Relaxed structures: GaAl5PAs5

One point defect at a time was put into GaAl5PAs5: As vacancy (site 4 of 5); Al-on-As antisite (site 5 of 5). The perfect cell has 24 atoms. Its lattice was held, and the atoms relaxed.

GaAl5PAs5 (Pmm2), relaxed in r2SCAN:
{"group": "Pmm2", "cell": {"a": 3.991, "b": 3.991, "c": 16.909}, "sites": [["Al", "1a", 0, 0, 0.3344], ["Al", "1a", 0, 0, 0.9969], ["Al", "1d", 0.5, 0.5, 0.1656], ["Al", "1d", 0.5, 0.5, 0.5032], ["Al", "1d", 0.5, 0.5, 0.8284], ["As", "1b", 0, 0.5, 0.0813], ["As", "1b", 0, 0.5, 0.4188], ["As", "1c", 0.5, 0, 0.25], ["As", "1c", 0.5, 0, 0.5871], ["As", "1c", 0.5, 0, 0.9126], ["Ga", "1a", 0, 0, 0.6714], ["P", "1b", 0, 0.5, 0.7502]]}

GaAl5PAs5 (Pmm2), relaxed in PBEsol:
{"group": "Pmm2", "cell": {"a": 3.988, "b": 3.988, "c": 16.888}, "sites": [["Al", "1a", 0, 0, 0.0033], ["Al", "1a", 0, 0, 0.6655], ["Al", "1d", 0.5, 0.5, 0.1719], ["Al", "1d", 0.5, 0.5, 0.4966], ["Al", "1d", 0.5, 0.5, 0.8344], ["As", "1b", 0, 0.5, 0.0877], ["As", "1b", 0, 0.5, 0.4125], ["As", "1b", 0, 0.5, 0.7499], ["As", "1c", 0.5, 0, 0.581], ["As", "1c", 0.5, 0, 0.9188], ["Ga", "1a", 0, 0, 0.3283], ["P", "1c", 0.5, 0, 0.25]]}

GaAl5PAs5 (Pmm2), relaxed in r2SCAN+D4:
{"group": "Pmm2", "cell": {"a": 3.978, "b": 3.978, "c": 16.853}, "sites": [["Al", "1a", 0, 0, 0.3344], ["Al", "1a", 0, 0, 0.9968], ["Al", "1d", 0.5, 0.5, 0.1656], ["Al", "1d", 0.5, 0.5, 0.5032], ["Al", "1d", 0.5, 0.5, 0.8284], ["As", "1b", 0, 0.5, 0.0813], ["As", "1b", 0, 0.5, 0.4189], ["As", "1c", 0.5, 0, 0.2501], ["As", "1c", 0.5, 0, 0.5872], ["As", "1c", 0.5, 0, 0.9126], ["Ga", "1a", 0, 0, 0.6715], ["P", "1b", 0, 0.5, 0.7502]]}

A neutral As vacancy (site 4 of 5) in GaAl5PAs5 (Pmm2), 24-atom cell, relaxed in r2SCAN:
23
Lattice="-3.991 3.9911 0 3.991 3.9911 0 0 3.9911 -16.9095" pbc="T T T"
As 1.992 7.915 -15.51
As -1.999 7.951 -15.503
Al -1.999 5.96 -14.056
Al 1.992 5.962 -14.027
P -0.012 6.025 -12.691
P 0.005 10.016 -12.691
Ga 0.008 4.054 -11.32
Ga -0.015 8.045 -11.32
As 1.992 8.097 -9.885
As -1.999 8.131 -9.846
Al -1.999 6.114 -8.444
Al 1.992 6.175 -8.365
As 0.047 2.259 -6.943
As -0.053 6.25 -6.943
Al 0.119 4.286 -5.449
Al -0.125 8.277 -5.449
As -1.999 3.856 -4.254
Al 1.992 5.447 -3.504
Al -1.999 5.389 -2.434
As -0.18 1.845 -1.549
As 0.173 5.836 -1.549
Al -0.006 3.861 -0.053
Al -0.001 7.852 -0.053

A neutral As vacancy (site 4 of 5) in GaAl5PAs5 (Pmm2), 24-atom cell, relaxed in PBEsol:
23
Lattice="-3.9884 3.9881 0 3.9884 3.9881 0 0 3.9881 -16.8876" pbc="T T T"
As 1.991 7.914 -15.498
As -1.998 7.957 -15.488
Al -1.998 5.96 -14.043
Al 1.991 5.965 -14.007
P -0.014 6.024 -12.673
P 0.007 10.012 -12.673
Ga 0.012 4.051 -11.307
Ga -0.018 8.039 -11.307
As 1.991 8.082 -9.877
As -1.998 8.122 -9.827
Al -1.998 6.096 -8.431
Al 1.991 6.168 -8.342
As 0.049 2.256 -6.92
As -0.056 6.244 -6.92
Al 0.139 4.278 -5.424
Al -0.146 8.266 -5.424
As -1.998 3.834 -4.251
Al 1.991 5.424 -3.502
Al -1.998 5.375 -2.421
As -0.202 1.857 -1.567
As 0.195 5.845 -1.567
Al -0.009 3.871 -0.066
Al 0.002 7.859 -0.066

A neutral As vacancy (site 4 of 5) in GaAl5PAs5 (Pmm2), 24-atom cell, relaxed in r2SCAN+D4:
23
Lattice="-3.9776 3.9777 0 3.9776 3.9777 0 0 3.9777 -16.8527" pbc="T T T"
As -1.992 7.928 -15.451
As 1.985 7.891 -15.46
Al -1.992 5.941 -14.01
Al 1.985 5.945 -13.98
P -0.012 6.005 -12.648
P 0.005 9.983 -12.648
Ga 0.009 4.04 -11.281
Ga -0.016 8.017 -11.281
As 1.985 8.067 -9.853
As -1.992 8.102 -9.81
Al -1.992 6.088 -8.415
Al 1.985 6.153 -8.334
As 0.047 2.247 -6.916
As -0.054 6.225 -6.916
Al 0.127 4.266 -5.426
Al -0.133 8.244 -5.426
As -1.992 3.84 -4.243
Al 1.985 5.426 -3.489
Al -1.992 5.377 -2.432
As -0.182 1.844 -1.549
As 0.175 5.821 -1.549
Al -0.007 3.852 -0.055
Al 0 7.83 -0.055

A neutral Al-on-As antisite (site 5 of 5) in GaAl5PAs5 (Pmm2), 24-atom cell, spin-polarized, relaxed in r2SCAN:
24
Lattice="-3.991 3.9911 0 3.991 3.9911 0 0 3.9911 -16.9095" pbc="T T T"
Al 0 4.028 -16.716
Al 0 7.945 -16.716
As -1.995 7.982 -15.317
As 1.995 7.982 -15.317
Al -2.018 5.987 -13.916
Al 2.018 5.987 -13.916
P 0 5.987 -12.648
P 0 9.978 -12.603
Ga 0 4.004 -11.323
Ga 0 7.969 -11.323
As -1.995 7.982 -9.927
As 1.995 7.982 -9.927
Al -2.01 5.987 -8.539
Al 2.01 5.987 -8.539
As 0 5.987 -7.17
As 0 1.996 -7.117
Al 0 4.016 -5.747
Al 0 7.957 -5.747
As -1.995 3.991 -4.343
As 1.995 3.991 -4.343
Al -2.034 5.987 -2.941
Al 2.034 5.987 -2.941
As 0 1.996 -1.374
Al 0 5.987 -1.375

A neutral Al-on-As antisite (site 5 of 5) in GaAl5PAs5 (Pmm2), 24-atom cell, spin-polarized, relaxed in PBEsol:
24
Lattice="-3.9884 3.9881 0 3.9884 3.9881 0 0 3.9881 -16.8876" pbc="T T T"
Al 0 4.027 -16.701
Al 0 7.937 -16.701
As -1.994 7.976 -15.3
As 1.994 7.976 -15.3
Al -2.02 5.982 -13.898
Al 2.02 5.982 -13.898
P 0 5.982 -12.638
P 0 9.97 -12.582
Ga 0 4.005 -11.315
Ga 0 7.959 -11.315
As -1.994 7.976 -9.921
As 1.994 7.976 -9.921
Al -2.014 5.982 -8.53
Al 2.014 5.982 -8.53
As 0 5.982 -7.167
As 0 1.994 -7.1
Al 0 4.018 -5.736
Al 0 7.946 -5.736
As -1.994 3.988 -4.33
As 1.994 3.988 -4.33
Al -2.037 5.982 -2.926
Al 2.037 5.982 -2.926
As 0 1.994 -1.369
Al 0 5.982 -1.372

A neutral Al-on-As antisite (site 5 of 5) in GaAl5PAs5 (Pmm2), 24-atom cell, spin-polarized, relaxed in r2SCAN+D4:
24
Lattice="-3.9776 3.9777 0 3.9776 3.9777 0 0 3.9777 -16.8527" pbc="T T T"
Al 0 4.015 -16.66
Al 0 7.919 -16.66
As -1.989 7.955 -15.265
As 1.989 7.955 -15.265
Al -2.011 5.967 -13.869
Al 2.011 5.967 -13.869
P 0 5.967 -12.606
P 0 9.944 -12.559
Ga 0 3.991 -11.286
Ga 0 7.942 -11.286
As -1.989 7.955 -9.895
As 1.989 7.955 -9.895
Al -2.004 5.967 -8.511
Al 2.004 5.967 -8.511
As 0 1.989 -7.093
As 0 5.967 -7.147
Al 0 4.003 -5.728
Al 0 7.93 -5.728
As -1.989 3.978 -4.328
As 1.989 3.978 -4.328
Al -2.027 5.967 -2.93
Al 2.027 5.967 -2.93
As 0 1.989 -1.369
Al 0 5.967 -1.37
